Trigonal PtAgCu3 from first principles

The starting structure is that of Cu (Fm-3m), with 1/5 of the Cu replaced by Pt and 1/5 of the Cu replaced by Ag in one ordered arrangement.

VASP relaxed the cell in PBE, with PBE PAW potentials (Cu, Ag, Pt), a 500 eV cutoff, Gaussian smearing of 0.1 eV. A copy was also relaxed with the machine-learned potential MACE-MPA-0.

Computing times, on virtual CPUs of a shared server
Method | k-points | One run
PBE (VASP) | 15×15×15 | not given
r2SCAN (VASP) | 15×15×15 | not given
r2SCAN (Quantum ESPRESSO) | 15×15×15 | 59 min on 16 CPUs
MACE-MPA-0 | n/a | under 1 s on 1 CPU
One run is the wall time to compute the 5-atom cell from scratch, at fixed geometry with those k-points, plus any analysis of its bands, orbitals and charges, which differs between methods.

The density of states is a broadened average over interpolated bands, and can be 20% or more from the value at the Fermi level itself. The k-mesh alone can make changes of about 3% in the density of states, so its trend here is hardly resolved.

The crystal is trigonal (R3m). Its primitive cell in POSCAR format:
PtAgCu3
1.0
0.3437 -2.3426 -1.367
0 0 -2.734
10.6319 2.3578 1.367
Cu Ag Pt
3 1 1
Direct
0.0042 0.0042 0.0125
0.3984 0.3984 0.1952
0.1983 0.1983 0.5948
0.6007 0.6007 0.8021
0.7985 0.7985 0.3954

At 0 K, MACE-MPA-0 finds no imaginary vibration in a supercell of 80 atoms.

Method | Formation energy (eV/atom) | Volume per atom (Å³) | Bulk modulus (GPa) | Density of states at E_F (states/eV per atom)
PBE | −0.007 | 14.06 | n/a | 0.33
MACE-MPA-0 | −0.005 | 14.11 | 140 | n/a

It has no band gap in PBE, and the states at the Fermi level are mainly Pt d and Cu d.